Relaxed structures: TmBi2O4Cl

In TmBi2O4Cl, every Tm atom was replaced by Sc or La. Each began in the structure of TmBi2O4Cl, and the atoms and the lattice relaxed within its symmetry.

TmBi2O4Cl (P4/mmm), spin-polarized, relaxed in PBEsol (our DFT code):
{"group": "P4/mmm", "cell": {"a": 3.824, "c": 8.841}, "sites": [["Bi", "2h", 0.5, 0.5, 0.2814], ["Cl", "1b", 0, 0, 0.5], ["O", "4i", 0, 0.5, 0.1537], ["Tm", "1a", 0, 0, 0]]}

TmBi2O4Cl (P4/mmm), spin-polarized, relaxed in r2SCAN (VASP):
{"group": "P4/mmm", "cell": {"a": 3.843, "c": 8.964}, "sites": [["Bi", "2h", 0.5, 0.5, 0.2774], ["Cl", "1b", 0, 0, 0.5], ["O", "4i", 0, 0.5, 0.1521], ["Tm", "1a", 0, 0, 0]]}

TmBi2O4Cl (P4/mmm), spin-polarized, relaxed in HSE06 (our DFT code):
{"group": "P4/mmm", "cell": {"a": 3.835, "c": 8.992}, "sites": [["Bi", "2h", 0.5, 0.5, 0.2749], ["Cl", "1b", 0, 0, 0.5], ["O", "4i", 0, 0.5, 0.152], ["Tm", "1a", 0, 0, 0]]}

ScBi2O4Cl (P4/mmm), unstable to distortion according to a learned potential, relaxed in r2SCAN (VASP):
{"group": "P4/mmm", "cell": {"a": 3.772, "c": 8.889}, "sites": [["Bi", "2h", 0.5, 0.5, 0.2732], ["Cl", "1b", 0, 0, 0.5], ["O", "4i", 0, 0.5, 0.1438], ["Sc", "1a", 0, 0, 0]]}

ScBi2O4Cl (P4/mmm), unstable to distortion according to a learned potential, relaxed in HSE06 (our DFT code):
{"group": "P4/mmm", "cell": {"a": 3.756, "c": 8.912}, "sites": [["Bi", "2h", 0.5, 0.5, 0.2708], ["Cl", "1b", 0, 0, 0.5], ["O", "4i", 0, 0.5, 0.1433], ["Sc", "1a", 0, 0, 0]]}

LaBi2O4Cl (P4/mmm), relaxed in PBEsol (our DFT code):
{"group": "P4/mmm", "cell": {"a": 3.934, "c": 9.006}, "sites": [["Bi", "2h", 0.5, 0.5, 0.2865], ["Cl", "1b", 0, 0, 0.5], ["La", "1a", 0, 0, 0], ["O", "4i", 0, 0.5, 0.1669]]}

LaBi2O4Cl (P4/mmm), relaxed in HSE06 (our DFT code):
{"group": "P4/mmm", "cell": {"a": 3.943, "c": 9.186}, "sites": [["Bi", "2h", 0.5, 0.5, 0.2806], ["Cl", "1b", 0, 0, 0.5], ["La", "1a", 0, 0, 0], ["O", "4i", 0, 0.5, 0.1651]]}

LaBi2O4Cl (P4/mmm), held on the lattice of TmBi2O4Cl, relaxed in PBEsol (our DFT code):
{"group": "P4/mmm", "cell": {"a": 3.824, "c": 8.841}, "sites": [["Bi", "2h", 0.5, 0.5, 0.2961], ["Cl", "1b", 0, 0, 0.5], ["La", "1a", 0, 0, 0], ["O", "4i", 0, 0.5, 0.1713]]}

LaBi2O4Cl (P4/mmm), held on the lattice of TmBi2O4Cl, relaxed in r2SCAN (VASP):
{"group": "P4/mmm", "cell": {"a": 3.843, "c": 8.964}, "sites": [["Bi", "2h", 0.5, 0.5, 0.2932], ["Cl", "1b", 0, 0, 0.5], ["La", "1a", 0, 0, 0], ["O", "4i", 0, 0.5, 0.1705]]}

LaBi2O4Cl (P4/mmm), held on the lattice of TmBi2O4Cl, relaxed in HSE06 (our DFT code):
{"group": "P4/mmm", "cell": {"a": 3.831, "c": 9.0}, "sites": [["Bi", "2h", 0.5, 0.5, 0.2908], ["Cl", "1b", 0, 0, 0.5], ["La", "1a", 0, 0, 0], ["O", "4i", 0, 0.5, 0.17]]}
